Relaxed structures: MgRh2NiC

In MgRh2NiC, every Mg atom was replaced by Li, Zn or Hg. Each began in the structure of MgRh2NiC, and the atoms and the lattice relaxed within its symmetry.

MgRh2NiC (P4/mmm), relaxed in rev-vdW-DF2 (VASP):
{"group": "P4/mmm", "cell": {"a": 4.045, "c": 3.79}, "sites": [["C", "1d", 0.5, 0.5, 0.5], ["Mg", "1a", 0, 0, 0], ["Ni", "1c", 0.5, 0.5, 0], ["Rh", "2e", 0, 0.5, 0.5]]}

MgRh2NiC (P4/mmm), relaxed in MS1 (VASP):
{"group": "P4/mmm", "cell": {"a": 4.026, "c": 3.789}, "sites": [["C", "1d", 0.5, 0.5, 0.5], ["Mg", "1a", 0, 0, 0], ["Ni", "1c", 0.5, 0.5, 0], ["Rh", "2e", 0, 0.5, 0.5]]}

LiRh2NiC (P4/mmm), relaxed in PBEsol (our DFT code):
{"group": "P4/mmm", "cell": {"a": 3.972, "c": 3.709}, "sites": [["C", "1d", 0.5, 0.5, 0.5], ["Li", "1a", 0, 0, 0], ["Ni", "1c", 0.5, 0.5, 0], ["Rh", "2e", 0, 0.5, 0.5]]}

LiRh2NiC (P4/mmm), relaxed in rev-vdW-DF2 (VASP):
{"group": "P4/mmm", "cell": {"a": 4.0, "c": 3.74}, "sites": [["C", "1d", 0.5, 0.5, 0.5], ["Li", "1a", 0, 0, 0], ["Ni", "1c", 0.5, 0.5, 0], ["Rh", "2e", 0, 0.5, 0.5]]}

LiRh2NiC (P4/mmm), relaxed in MS1 (VASP):
{"group": "P4/mmm", "cell": {"a": 3.981, "c": 3.729}, "sites": [["C", "1d", 0.5, 0.5, 0.5], ["Li", "1a", 0, 0, 0], ["Ni", "1c", 0.5, 0.5, 0], ["Rh", "2e", 0, 0.5, 0.5]]}

LiRh2NiC (P4/mmm), relaxed in HSE06 (our DFT code):
{"group": "P4/mmm", "cell": {"a": 3.974, "c": 3.715}, "sites": [["C", "1d", 0.5, 0.5, 0.5], ["Li", "1a", 0, 0, 0], ["Ni", "1c", 0.5, 0.5, 0], ["Rh", "2e", 0, 0.5, 0.5]]}

LiRh2NiC (P4/mmm), relaxed in LDA (SIESTA):
{"group": "P4/mmm", "cell": {"a": 3.956, "c": 3.68}, "sites": [["C", "1d", 0.5, 0.5, 0.5], ["Li", "1a", 0, 0, 0], ["Ni", "1c", 0.5, 0.5, 0], ["Rh", "2e", 0, 0.5, 0.5]]}

ZnRh2NiC (P4/mmm), unstable to distortion according to a learned potential, relaxed in rev-vdW-DF2 (VASP):
{"group": "P4/mmm", "cell": {"a": 4.018, "c": 3.745}, "sites": [["C", "1d", 0.5, 0.5, 0.5], ["Ni", "1c", 0.5, 0.5, 0], ["Rh", "2e", 0, 0.5, 0.5], ["Zn", "1a", 0, 0, 0]]}

ZnRh2NiC (P4/mmm), unstable to distortion according to a learned potential, relaxed in MS1 (VASP):
{"group": "P4/mmm", "cell": {"a": 3.997, "c": 3.739}, "sites": [["C", "1d", 0.5, 0.5, 0.5], ["Ni", "1c", 0.5, 0.5, 0], ["Rh", "2e", 0, 0.5, 0.5], ["Zn", "1a", 0, 0, 0]]}

HgRh2NiC (P4/mmm), relaxed in PBEsol (our DFT code):
{"group": "P4/mmm", "cell": {"a": 4.056, "c": 3.866}, "sites": [["C", "1d", 0.5, 0.5, 0.5], ["Hg", "1a", 0, 0, 0], ["Ni", "1c", 0.5, 0.5, 0], ["Rh", "2e", 0, 0.5, 0.5]]}

HgRh2NiC (P4/mmm), relaxed in rev-vdW-DF2 (VASP):
{"group": "P4/mmm", "cell": {"a": 4.086, "c": 3.909}, "sites": [["C", "1d", 0.5, 0.5, 0.5], ["Hg", "1a", 0, 0, 0], ["Ni", "1c", 0.5, 0.5, 0], ["Rh", "2e", 0, 0.5, 0.5]]}

HgRh2NiC (P4/mmm), relaxed in MS1 (VASP):
{"group": "P4/mmm", "cell": {"a": 4.061, "c": 3.908}, "sites": [["C", "1d", 0.5, 0.5, 0.5], ["Hg", "1a", 0, 0, 0], ["Ni", "1c", 0.5, 0.5, 0], ["Rh", "2e", 0, 0.5, 0.5]]}

HgRh2NiC (P4/mmm), relaxed in HSE06 (our DFT code):
{"group": "P4/mmm", "cell": {"a": 4.052, "c": 3.895}, "sites": [["C", "1d", 0.5, 0.5, 0.5], ["Hg", "1a", 0, 0, 0], ["Ni", "1c", 0.5, 0.5, 0], ["Rh", "2e", 0, 0.5, 0.5]]}

HgRh2NiC (P4/mmm), relaxed in LDA (SIESTA):
{"group": "P4/mmm", "cell": {"a": 4.033, "c": 3.829}, "sites": [["C", "1d", 0.5, 0.5, 0.5], ["Hg", "1a", 0, 0, 0], ["Ni", "1c", 0.5, 0.5, 0], ["Rh", "2e", 0, 0.5, 0.5]]}

LiRh2NiC (P4/mmm), held on the lattice of MgRh2NiC, spin-polarized, relaxed in r2SCAN (our DFT code):
{"group": "P4/mmm", "cell": {"a": 4.045, "c": 3.763}, "sites": [["C", "1d", 0.5, 0.5, 0.5], ["Li", "1a", 0, 0, 0], ["Ni", "1c", 0.5, 0.5, 0], ["Rh", "2e", 0, 0.5, 0.5]]}

LiRh2NiC (P4/mmm), held on the lattice of MgRh2NiC, spin-polarized, relaxed in PBEsol (our DFT code):
{"group": "P4/mmm", "cell": {"a": 4.02, "c": 3.764}, "sites": [["C", "1d", 0.5, 0.5, 0.5], ["Li", "1a", 0, 0, 0], ["Ni", "1c", 0.5, 0.5, 0], ["Rh", "2e", 0, 0.5, 0.5]]}

LiRh2NiC (P4/mmm), held on the lattice of MgRh2NiC, spin-polarized, relaxed in rev-vdW-DF2 (VASP):
{"group": "P4/mmm", "cell": {"a": 4.045, "c": 3.79}, "sites": [["C", "1d", 0.5, 0.5, 0.5], ["Li", "1a", 0, 0, 0], ["Ni", "1c", 0.5, 0.5, 0], ["Rh", "2e", 0, 0.5, 0.5]]}

LiRh2NiC (P4/mmm), held on the lattice of MgRh2NiC, spin-polarized, relaxed in MS1 (VASP):
{"group": "P4/mmm", "cell": {"a": 4.026, "c": 3.789}, "sites": [["C", "1d", 0.5, 0.5, 0.5], ["Li", "1a", 0, 0, 0], ["Ni", "1c", 0.5, 0.5, 0], ["Rh", "2e", 0, 0.5, 0.5]]}

LiRh2NiC (P4/mmm), held on the lattice of MgRh2NiC, spin-polarized, relaxed in HSE06 (our DFT code):
{"group": "P4/mmm", "cell": {"a": 4.015, "c": 3.769}, "sites": [["C", "1d", 0.5, 0.5, 0.5], ["Li", "1a", 0, 0, 0], ["Ni", "1c", 0.5, 0.5, 0], ["Rh", "2e", 0, 0.5, 0.5]]}

LiRh2NiC (P4/mmm), held on the lattice of MgRh2NiC, spin-polarized, relaxed in LDA (SIESTA):
{"group": "P4/mmm", "cell": {"a": 4.002, "c": 3.734}, "sites": [["C", "1d", 0.5, 0.5, 0.5], ["Li", "1a", 0, 0, 0], ["Ni", "1c", 0.5, 0.5, 0], ["Rh", "2e", 0, 0.5, 0.5]]}
